Relaxed structures: Ga2Al2B3As7

Hydrostatic pressure was applied to Ga2Al2B3As7. The atoms and the lattice relaxed at each pressure.

Ga2Al2B3As7 (I-4m2), relaxed in r2SCAN+rVV10 (VASP):
{"group": "I-4m2", "cell": {"a": 3.701, "c": 37.985}, "sites": [["Al", "4e", 0, 0, 0.2102], ["As", "2c", 0, 0.5, 0.25], ["As", "4f", 0, 0.5, 0.1096], ["As", "4f", 0, 0.5, 0.53], ["As", "4f", 0, 0.5, 0.6697], ["B", "2b", 0, 0, 0.5], ["B", "4e", 0, 0, 0.3604], ["Ga", "4e", 0, 0, 0.0698]]}

Ga2Al2B3As7 (I-4m2), at 2.5 GPa, relaxed in PBEsol (VASP):
{"group": "I-4m2", "cell": {"a": 3.664, "c": 37.777}, "sites": [["Al", "4e", 0, 0, 0.2901], ["As", "2d", 0, 0.5, 0.75], ["As", "4f", 0, 0.5, 0.0296], ["As", "4f", 0, 0.5, 0.1691], ["As", "4f", 0, 0.5, 0.6097], ["B", "2a", 0, 0, 0], ["B", "4e", 0, 0, 0.1393], ["Ga", "4e", 0, 0, 0.4303]]}

Ga2Al2B3As7 (I-4m2), at 2.5 GPa, relaxed in r2SCAN+rVV10 (VASP):
{"group": "I-4m2", "cell": {"a": 3.667, "c": 37.724}, "sites": [["Al", "4e", 0, 0, 0.2898], ["As", "2d", 0, 0.5, 0.75], ["As", "4f", 0, 0.5, 0.0299], ["As", "4f", 0, 0.5, 0.1696], ["As", "4f", 0, 0.5, 0.6096], ["B", "2a", 0, 0, 0], ["B", "4e", 0, 0, 0.1395], ["Ga", "4e", 0, 0, 0.4302]]}

Ga2Al2B3As7 (I-4m2), at 5 GPa, relaxed in PBEsol (VASP):
{"group": "I-4m2", "cell": {"a": 3.634, "c": 37.535}, "sites": [["Al", "4e", 0, 0, 0.2099], ["As", "2c", 0, 0.5, 0.25], ["As", "4f", 0, 0.5, 0.1097], ["As", "4f", 0, 0.5, 0.5296], ["As", "4f", 0, 0.5, 0.669], ["B", "2b", 0, 0, 0.5], ["B", "4e", 0, 0, 0.3608], ["Ga", "4e", 0, 0, 0.0696]]}

Ga2Al2B3As7 (I-4m2), at 10 GPa, relaxed in PBEsol (VASP):
{"group": "I-4m2", "cell": {"a": 3.58, "c": 37.124}, "sites": [["Al", "4e", 0, 0, 0.2901], ["As", "2d", 0, 0.5, 0.75], ["As", "4f", 0, 0.5, 0.0295], ["As", "4f", 0, 0.5, 0.1688], ["As", "4f", 0, 0.5, 0.6097], ["B", "2a", 0, 0, 0], ["B", "4e", 0, 0, 0.1392], ["Ga", "4e", 0, 0, 0.4304]]}
